Relaxed structures: Al5P2AsSb2

Films of Al5P2AsSb2 with (11-20) faces were cut to different thicknesses. Each has the bulk's composition, and bare surfaces. Indices refer to the conventional cell of the ordered crystal (R3m). The in-plane lattice was held at the bulk's, and all atoms relaxed.

Al5P2AsSb2 (R3m), relaxed in HSE06 (VASP):
{"group": "R3m", "cell": {"a": 4.089, "c": 50.324}, "sites": [["Al", "3a", 0, 0, 0.2066], ["Al", "3a", 0, 0, 0.3931], ["Al", "3a", 0, 0, 0.6009], ["Al", "3a", 0, 0, 0.7998], ["Al", "3a", 0, 0, 0.9989], ["As", "3a", 0, 0, 0.95], ["P", "3a", 0, 0, 0.346], ["P", "3a", 0, 0, 0.5538], ["Sb", "3a", 0, 0, 0.1538], ["Sb", "3a", 0, 0, 0.7472]]}

Al5P2AsSb2 (R3m), relaxed in PBEsol (VASP):
{"group": "R3m", "cell": {"a": 4.089, "c": 50.312}, "sites": [["Al", "3a", 0, 0, 0.0011], ["Al", "3a", 0, 0, 0.2002], ["Al", "3a", 0, 0, 0.3991], ["Al", "3a", 0, 0, 0.6071], ["Al", "3a", 0, 0, 0.7932], ["As", "3a", 0, 0, 0.0501], ["P", "3a", 0, 0, 0.4463], ["P", "3a", 0, 0, 0.6542], ["Sb", "3a", 0, 0, 0.2528], ["Sb", "3a", 0, 0, 0.846]]}

The (11-20) surface of Al5P2AsSb2 (R3m), 4.1 Å film, relaxed in HSE06 (VASP):
20
Lattice="16.9402 0.0006 0 -0.9874 7.0137 0 0 0 15.0446" pbc="T T F"
Sb 8.769 2.495 6.019
Sb 11.844 5.605 6.012
As 1.834 4.011 6.374
P 15.827 1.369 6.543
P 4.772 6.671 6.539
Al 6.529 1.743 7.235
Al 9.627 4.718 7.201
Al 13.733 0.719 7.317
Al -0.314 3.409 7.318
Al 2.662 6.086 7.305
Al 3.155 2.579 7.74
Al 13.239 4.226 7.727
Al -0.808 6.916 7.727
Al 10.121 1.211 7.844
Al 6.035 5.249 7.809
P 5.266 3.164 8.506
P 15.333 4.876 8.502
As 2.327 0.505 8.671
Sb 12.337 2.098 9.033
Sb 8.276 6.002 9.026

The (11-20) surface of Al5P2AsSb2 (R3m), 4.1 Å film, relaxed in PBEsol (VASP):
20
Lattice="16.9362 0.0001 0 -0.9873 7.0135 0 0 0 15.0446" pbc="T T F"
Sb 8.752 2.517 6
Sb 11.817 5.628 6.006
As 1.835 4.008 6.348
P 15.818 1.37 6.525
P 4.773 6.665 6.514
Al 9.635 4.705 7.248
Al 13.732 0.72 7.345
Al 6.54 1.727 7.257
Al -0.308 3.405 7.33
Al 2.669 6.075 7.317
Al 3.163 2.569 7.728
Al 13.238 4.227 7.7
Al -0.801 6.912 7.715
Al 10.129 1.198 7.797
Al 6.046 5.234 7.787
P 5.267 3.159 8.53
P 15.325 4.877 8.519
As 2.328 0.501 8.696
Sb 12.311 2.121 9.038
Sb 8.258 6.024 9.045

The (11-20) surface of Al5P2AsSb2 (R3m), 4.1 Å film, relaxed in r2SCAN (VASP):
20
Lattice="16.9567 0.0001 0 -0.9885 7.0218 0 0 0 15.0446" pbc="T T F"
Sb 8.778 2.494 6.014
Sb 11.854 5.613 6.008
As 1.837 4.014 6.383
P 4.778 6.674 6.549
P 15.842 1.374 6.555
Al 6.536 1.739 7.232
Al 9.631 4.727 7.192
Al 13.745 0.724 7.314
Al -0.313 3.416 7.318
Al 2.666 6.089 7.303
Al 3.161 2.578 7.741
Al 13.251 4.235 7.73
Al -0.807 6.927 7.727
Al 6.042 5.25 7.813
Al 10.125 1.216 7.853
P 5.272 3.163 8.495
P 15.348 4.885 8.49
As 2.331 0.503 8.661
Sb 12.348 2.102 9.037
Sb 8.284 6.005 9.031

The (11-20) surface of Al5P2AsSb2 (R3m), 6.1 Å film, relaxed in HSE06 (VASP):
30
Lattice="16.9402 0.0006 0 -0.9874 7.0137 0 0 0 17.0893" pbc="T T F"
Sb 8.804 2.339 6.052
Sb 12.19 5.231 6.06
As 1.994 3.855 6.356
P 16.072 1.163 6.489
P 4.82 6.645 6.484
Al 9.662 4.73 6.744
Al 13.841 0.632 6.831
Al 6.358 1.857 6.963
Al -0.291 3.369 7.005
Al 2.615 6.121 6.964
Al 16.833 0.185 8.545
As 2.349 0.499 8.545
Al 9.666 1.671 8.545
Sb 12.35 1.978 8.545
Al 2.832 2.957 8.545
P 5.225 3.247 8.545
Al 13.069 4.533 8.545
P 15.465 4.765 8.545
Al 5.592 5.685 8.545
Sb 8.263 6.061 8.545
Al 6.358 1.857 10.126
Al -0.291 3.369 10.084
Al 2.615 6.121 10.125
Al 13.841 0.632 10.258
Al 9.662 4.73 10.345
P 16.072 1.163 10.6
P 4.82 6.645 10.605
As 1.994 3.855 10.734
Sb 8.804 2.339 11.037
Sb 12.19 5.231 11.029

The (11-20) surface of Al5P2AsSb2 (R3m), 6.1 Å film, relaxed in PBEsol (VASP):
30
Lattice="16.9362 0.0001 0 -0.9873 7.0135 0 0 0 17.0893" pbc="T T F"
Sb 8.798 2.333 6.034
Sb 12.194 5.218 6.054
As 2.008 3.838 6.336
P 16.07 1.154 6.476
P 4.831 6.636 6.464
Al 9.666 4.722 6.764
Al 13.833 0.626 6.853
Al 6.359 1.851 6.977
Al -0.28 3.361 7.021
Al 2.625 6.109 6.978
Al 16.816 0.196 8.545
As 2.344 0.505 8.545
Al 9.629 1.709 8.545
Sb 12.322 2.001 8.545
Al 2.823 2.968 8.545
P 5.219 3.258 8.545
Al 13.068 4.562 8.545
P 15.465 4.777 8.545
Al 5.572 5.698 8.545
Sb 8.249 6.08 8.545
Al 6.359 1.851 10.112
Al -0.28 3.361 10.069
Al 2.625 6.109 10.111
Al 13.833 0.626 10.236
Al 9.666 4.722 10.325
P 16.07 1.154 10.613
P 4.831 6.636 10.625
As 2.008 3.838 10.754
Sb 12.194 5.218 11.036
Sb 8.798 2.333 11.055

The (11-20) surface of Al5P2AsSb2 (R3m), 6.1 Å film, relaxed in r2SCAN (VASP):
30
Lattice="16.9567 0.0001 0 -0.9885 7.0218 0 0 0 17.0893" pbc="T T F"
Sb 8.809 2.342 6.043
Sb 12.204 5.233 6.053
As 1.995 3.861 6.358
P 16.086 1.17 6.495
P 4.822 6.653 6.487
Al 9.67 4.74 6.728
Al 13.856 0.633 6.819
Al 6.361 1.858 6.957
Al -0.29 3.375 7.003
Al 2.62 6.127 6.961
Al 16.853 0.184 8.545
As 2.353 0.497 8.545
Al 9.672 1.675 8.545
Sb 12.361 1.974 8.545
Al 2.836 2.956 8.545
P 5.231 3.247 8.545
Al 13.086 4.534 8.545
P 15.481 4.773 8.545
Al 5.596 5.687 8.545
Sb 8.273 6.065 8.545
Al 6.361 1.858 10.132
Al -0.29 3.375 10.086
Al 2.62 6.127 10.128
Al 13.856 0.633 10.27
Al 9.67 4.74 10.361
P 16.086 1.17 10.595
P 4.822 6.653 10.602
As 1.995 3.861 10.731
Sb 8.809 2.342 11.047
Sb 12.204 5.233 11.036

The (11-20) surface of Al5P2AsSb2 (R3m), 8.2 Å film, relaxed in HSE06 (VASP):
40
Lattice="16.9402 0.0006 0 -0.9874 7.0137 0 0 0 19.1339" pbc="T T F"
Sb 8.788 2.338 5.929
Sb 12.167 5.248 5.914
As 1.99 3.863 6.376
P 16.118 1.152 6.549
P 4.801 6.642 6.562
Al 9.699 4.659 6.782
Al 13.903 0.555 6.895
Al 6.445 1.816 7.098
Al 2.628 6.08 7.132
Al -0.238 3.336 7.172
Al 9.815 1.559 8.276
Al 13.094 4.449 8.305
Al 2.905 2.894 8.445
Al 16.864 0.125 8.532
Al 5.651 5.614 8.501
Sb 12.448 1.912 8.58
P 5.277 3.195 8.612
P 15.457 4.73 8.602
Sb 8.303 6.001 8.569
As 2.377 0.466 8.66
P 15.951 1.223 10.532
As 1.884 3.973 10.474
P 4.784 6.702 10.522
Al 6.145 2.107 10.633
Sb 8.797 2.494 10.565
Al 16.371 3.632 10.602
Sb 11.954 5.419 10.554
Al 2.411 6.401 10.689
Al 13.587 0.942 10.829
Al 9.321 5.066 10.858
Al 3.122 2.573 12.002
Al 5.952 5.322 12.036
Al -0.732 6.843 11.962
Al 13.409 4.062 12.239
Al 10.193 1.152 12.352
P 5.294 3.135 12.572
P 15.625 4.659 12.585
As 2.483 0.357 12.758
Sb 12.66 1.741 13.22
Sb 8.294 5.845 13.205

The (11-20) surface of Al5P2AsSb2 (R3m), 8.2 Å film, relaxed in PBEsol (VASP):
40
Lattice="16.9362 0.0001 0 -0.9873 7.0135 0 0 0 19.1339" pbc="T T F"
Sb 8.786 2.337 5.9
Sb 12.162 5.249 5.889
As 1.996 3.856 6.35
P 16.123 1.147 6.54
P 4.806 6.635 6.548
Al 9.713 4.64 6.814
Al 13.905 0.542 6.929
Al 6.465 1.801 7.127
Al -0.224 3.328 7.202
Al 2.635 6.066 7.161
Al 9.8 1.572 8.257
Al 13.081 4.466 8.287
Al 2.902 2.901 8.434
Al 16.848 0.131 8.539
Al 5.64 5.615 8.503
Sb 12.433 1.925 8.595
P 5.275 3.198 8.615
P 15.444 4.739 8.604
Sb 8.294 6.006 8.58
As 2.37 0.473 8.674
P 15.937 1.233 10.53
As 1.876 3.98 10.459
Sb 11.939 5.432 10.539
P 4.781 6.704 10.519
Al 6.133 2.109 10.631
Sb 8.787 2.499 10.554
Al 16.354 3.638 10.595
Al 2.408 6.408 10.699
Al 13.575 0.96 10.847
Al 9.306 5.079 10.877
Al -0.718 6.835 11.932
Al 3.128 2.559 11.972
Al 5.972 5.308 12.007
Al 13.411 4.049 12.205
Al 10.206 1.133 12.32
P 5.3 3.128 12.586
P 15.629 4.653 12.594
As 2.489 0.35 12.784
Sb 12.655 1.743 13.245
Sb 8.292 5.844 13.233

The (11-20) surface of Al5P2AsSb2 (R3m), 8.2 Å film, relaxed in r2SCAN (VASP):
40
Lattice="16.9567 0.0001 0 -0.9885 7.0218 0 0 0 19.1339" pbc="T T F"
Sb 8.795 2.338 5.918
Sb 12.185 5.249 5.905
As 1.992 3.868 6.379
P 16.135 1.158 6.556
P 4.802 6.652 6.565
Al 9.708 4.666 6.761
Al 13.92 0.557 6.878
Al 6.445 1.82 7.084
Al 2.629 6.089 7.119
Al -0.24 3.345 7.161
Al 9.821 1.563 8.276
Al 13.109 4.456 8.309
Al 2.907 2.895 8.448
Al 16.884 0.125 8.534
Al 5.654 5.617 8.501
Sb 12.46 1.912 8.568
P 5.282 3.195 8.606
P 15.475 4.736 8.596
Sb 8.311 6.004 8.557
As 2.381 0.464 8.652
P 15.969 1.226 10.538
As 1.887 3.975 10.482
P 4.787 6.706 10.528
Al 6.148 2.106 10.633
Sb 8.806 2.494 10.577
Al 16.389 3.636 10.6
Sb 11.966 5.423 10.566
Al 2.413 6.406 10.686
Al 13.604 0.946 10.825
Al 9.327 5.074 10.858
Al 3.123 2.578 12.014
Al 5.951 5.33 12.049
Al -0.734 6.856 11.973
Al 13.425 4.068 12.255
Al 10.203 1.155 12.373
P 5.297 3.141 12.568
P 15.64 4.668 12.578
As 2.486 0.358 12.754
Sb 12.68 1.738 13.229
Sb 8.301 5.849 13.216
